Relaxed structures: In2Ga3N5

One point defect at a time was put into In2Ga3N5: N vacancy (site 2 of 5); N vacancy (site 3 of 5). The perfect cell has 30 atoms. Its lattice was held, and the atoms relaxed.

In2Ga3N5 (Cm), relaxed in r2SCAN (VASP):
{"group": "Cm", "cell": {"a": 5.753, "b": 3.322, "c": 13.823, "beta": 97.98}, "sites": [["Ga", "2a", 0.0011, 0, 0.0012], ["Ga", "2a", 0.1046, 0.5, 0.8141], ["Ga", "2a", 0.3959, 0, 0.1882], ["In", "2a", 0.2033, 0, 0.6106], ["In", "2a", 0.2967, 0.5, 0.3909], ["N", "2a", 0.0477, 0, 0.1433], ["N", "2a", 0.1527, 0.5, 0.9563], ["N", "2a", 0.2564, 0, 0.7695], ["N", "2a", 0.3489, 0.5, 0.5473], ["N", "2a", 0.4426, 0, 0.3286]]}

In2Ga3N5 (started in Cm), relaxed in PBEsol (Quantum ESPRESSO) (doubtful: it relaxed to a cell whose proportions differ from the given one's by over 8%):
{"group": "R3m", "cell": {"a": 3.311, "c": 40.938}, "sites": [["Ga", "3a", 0, 0, 0.0004], ["Ga", "3a", 0, 0, 0.3961], ["Ga", "3a", 0, 0, 0.6045], ["In", "3a", 0, 0, 0.2035], ["In", "3a", 0, 0, 0.7971], ["N", "3a", 0, 0, 0.0478], ["N", "3a", 0, 0, 0.2563], ["N", "3a", 0, 0, 0.443], ["N", "3a", 0, 0, 0.6521], ["N", "3a", 0, 0, 0.8491]]}

A neutral N vacancy (site 2 of 5) in In2Ga3N5 (Cm), 30-atom cell, spin-polarized, relaxed in r2SCAN (VASP):
29
Lattice="4.9826 -2.8767 0 0 -5.7535 0 1.6609 -0.9589 -13.6892" pbc="T T T"
N 3.323 -3.834 -11.751
N 1.66 -0.961 -11.751
N 4.979 -6.711 -11.744
Ga 1.663 -4.796 -11.107
Ga 4.981 -4.79 -11.105
Ga 3.317 -1.919 -11.105
N 1.672 -4.801 -9.186
N 4.982 -4.78 -9.184
N 3.309 -1.924 -9.184
In 4.982 -8.61 -8.303
In 3.338 -5.763 -8.303
In 1.643 -2.886 -8.303
N 4.982 -8.556 -6.154
N 3.385 -5.79 -6.154
N 1.596 -2.913 -6.154
In 3.321 -3.835 -5.38
In 1.66 -0.959 -5.38
In 4.982 -6.712 -5.037
N 3.322 -3.836 -3.186
N 1.661 -0.959 -3.186
Ga 1.735 -4.837 -2.594
Ga 4.983 -4.71 -2.593
Ga 3.249 -1.96 -2.593
N 3.337 -7.665 -0.645
N 1.651 -4.789 -0.645
N 4.984 -4.811 -0.645
Ga 0.003 -5.75 -0.005
Ga 3.328 -5.757 -0.001
Ga 1.659 -2.881 -0.005

A neutral N vacancy (site 2 of 5) in In2Ga3N5 (Cm), 30-atom cell, spin-polarized, relaxed in PBEsol (Quantum ESPRESSO) (doubtful: it relaxed to a cell whose proportions differ from the given one's by over 8%):
29
Lattice="4.966 -2.8672 0 0 -5.7343 0 1.6554 -0.9557 -13.646" pbc="T T T"
N 4.963 -6.688 -11.704
N 3.313 -3.821 -11.712
N 1.655 -0.959 -11.712
Ga 1.659 -4.781 -11.07
Ga 4.966 -4.775 -11.067
Ga 3.307 -1.913 -11.067
N 1.668 -4.786 -9.151
N 4.966 -4.764 -9.148
N 3.298 -1.918 -9.148
In 4.966 -8.581 -8.274
In 3.328 -5.744 -8.273
In 1.638 -2.878 -8.274
N 4.966 -8.527 -6.134
N 3.374 -5.771 -6.134
N 1.591 -2.904 -6.134
In 3.311 -3.823 -5.366
In 1.655 -0.956 -5.366
In 4.966 -6.69 -5.033
N 3.311 -3.822 -3.185
N 1.655 -0.956 -3.185
Ga 1.726 -4.819 -2.587
Ga 4.966 -4.7 -2.588
Ga 3.243 -1.95 -2.588
N 3.324 -7.637 -0.644
N 1.642 -4.771 -0.644
N 4.966 -4.795 -0.644
Ga 4.966 -8.598 -0.006
Ga 3.314 -5.736 -0.001
Ga 1.652 -2.869 -0.006

A neutral N vacancy (site 3 of 5) in In2Ga3N5 (Cm), 30-atom cell, relaxed in r2SCAN (VASP):
29
Lattice="4.9826 -2.8767 0 0 -5.7535 0 1.6609 -0.9589 -13.6892" pbc="T T T"
Ga 4.986 -6.714 -13.683
Ga 3.326 -3.838 -13.682
Ga 1.666 -0.961 -13.682
N 1.66 -6.71 -11.731
N 4.976 -6.709 -11.733
N 3.319 -3.836 -11.731
Ga 1.652 -4.789 -11.13
Ga 4.982 -4.79 -11.122
Ga 3.318 -1.92 -11.122
N 1.636 -4.78 -9.201
N 4.987 -4.785 -9.188
N 3.316 -1.926 -9.188
In 3.305 -5.744 -8.377
In 4.978 -8.626 -8.313
In 1.655 -2.874 -8.313
N 4.988 -8.628 -6.145
N 1.662 -2.883 -6.145
In 1.808 -6.636 -5.344
In 4.85 -6.636 -5.322
In 3.329 -4.001 -5.344
N 3.326 -3.836 -3.157
N 1.663 -0.962 -3.157
N 4.991 -6.717 -3.141
Ga 1.665 -4.797 -2.55
Ga 4.987 -4.795 -2.551
Ga 3.325 -1.921 -2.551
N 1.665 -4.797 -0.601
N 4.987 -4.796 -0.601
N 3.325 -1.921 -0.601

A neutral N vacancy (site 3 of 5) in In2Ga3N5 (Cm), 30-atom cell, relaxed in PBEsol (Quantum ESPRESSO) (doubtful: it relaxed to a cell whose proportions differ from the given one's by over 8%):
29
Lattice="4.966 -2.8672 0 0 -5.7343 0 1.6554 -0.9557 -13.646" pbc="T T T"
Ga 4.967 -6.69 -13.642
Ga 3.311 -3.823 -13.64
Ga 1.656 -0.956 -13.64
N 1.655 -6.688 -11.688
N 4.962 -6.688 -11.69
N 3.309 -3.824 -11.688
Ga 1.649 -4.775 -11.086
Ga 4.967 -4.776 -11.082
Ga 3.309 -1.914 -11.082
N 1.636 -4.767 -9.154
N 4.973 -4.771 -9.147
N 3.308 -1.921 -9.147
In 3.301 -5.729 -8.346
In 1.652 -2.866 -8.273
In 4.963 -2.865 -8.273
N 4.969 -8.601 -6.123
N 1.656 -2.871 -6.123
In 1.801 -6.611 -5.332
In 4.83 -6.611 -5.32
In 3.315 -3.988 -5.332
N 3.314 -3.824 -3.157
N 1.658 -0.958 -3.157
N 4.971 -6.693 -3.149
Ga 1.659 -4.781 -2.554
Ga 4.969 -4.78 -2.555
Ga 3.313 -1.914 -2.555
N 1.656 -4.779 -0.603
N 4.968 -4.778 -0.604
N 3.311 -1.914 -0.604
